Relaxed structures: V4Pt5Au

Films of V4Pt5Au were cut with (110) or (101) faces. Each has the bulk's composition, and bare surfaces. Indices refer to the conventional cell of the ordered crystal (P4/mmm). On the tetragonal axes of the simpler crystal in which V and Au aren't told apart, (110) is of the type {110} and (101) is of the type {501}. The in-plane lattice was held at the bulk's, and all atoms relaxed.

The (101) surface of V4Pt5Au (P4/mmm), 10.7 Å film, spin-polarized, relaxed in r2SCAN (doubtful):
40
Lattice="19.895 0 0 0 2.7123 0 0 0 23.1726" pbc="T T F"
V 1.755 0 6.546
Pt 12.276 1.356 6.686
V 5.673 0 7.026
Pt 15.803 1.356 7.135
Au 9.822 0 7.34
Pt 19.665 1.356 7.527
Pt 3.594 1.356 7.865
V 13.828 0 8.19
Pt 7.429 1.356 8.258
V 17.508 0 8.604
V 1.446 0 9.058
Pt 11.836 1.356 9.34
V 5.421 0 9.508
Pt 15.495 1.356 9.889
Au 9.385 0 10.178
Pt 19.2 1.356 10.239
Pt 3.247 1.356 10.621
V 13.378 0 10.979
Pt 7.012 1.356 11.138
V 17.229 0 11.447
V 1.173 0 11.726
Pt 11.39 1.356 12.034
V 5.024 0 12.194
Pt 15.155 1.356 12.551
Pt 19.097 1.356 12.934
Au 9.017 0 12.994
Pt 2.906 1.356 13.284
V 12.98 0 13.664
Pt 6.566 1.356 13.832
V 16.956 0 14.115
V 0.894 0 14.569
Pt 10.973 1.356 14.915
V 4.574 0 14.983
Pt 14.808 1.356 15.307
Pt 18.632 1.356 15.645
Au 8.58 0 15.833
Pt 2.598 1.356 16.038
V 12.729 0 16.147
Pt 6.126 1.356 16.487
V 16.647 0 16.627

The (101) surface of V4Pt5Au (P4/mmm), 10.7 Å film, spin-polarized, relaxed in PBEsol:
40
Lattice="19.7112 0 0 0 2.7 0 0 0 23.1726" pbc="T T F"
V 1.741 0 6.678
Pt 12.195 1.35 6.692
V 5.637 0 7.137
Pt 15.628 1.35 7.213
Au 9.77 0 7.393
Pt 19.475 1.35 7.584
Pt 3.577 1.35 7.937
V 13.649 0 8.275
Pt 7.397 1.35 8.33
V 17.354 0 8.659
V 1.434 0 9.089
Pt 11.694 1.35 9.349
V 5.38 0 9.555
Pt 15.34 1.35 9.887
Au 9.304 0 10.198
Pt 19.03 1.35 10.255
Pt 3.245 1.35 10.652
V 13.238 0 10.981
Pt 6.969 1.35 11.149
V 17.061 0 11.458
V 1.171 0 11.714
Pt 11.263 1.35 12.023
V 4.994 0 12.192
Pt 14.987 1.35 12.521
Pt 18.913 1.35 12.918
Au 8.928 0 12.975
Pt 2.892 1.35 13.286
V 12.852 0 13.618
Pt 6.537 1.35 13.824
V 16.798 0 14.083
V 0.878 0 14.514
Pt 10.835 1.35 14.843
V 4.583 0 14.898
Pt 14.655 1.35 15.236
Pt 18.468 1.35 15.588
Au 8.462 0 15.779
V 12.595 0 16.036
Pt 2.604 1.35 15.959
V 16.491 0 16.494
Pt 6.037 1.35 16.481
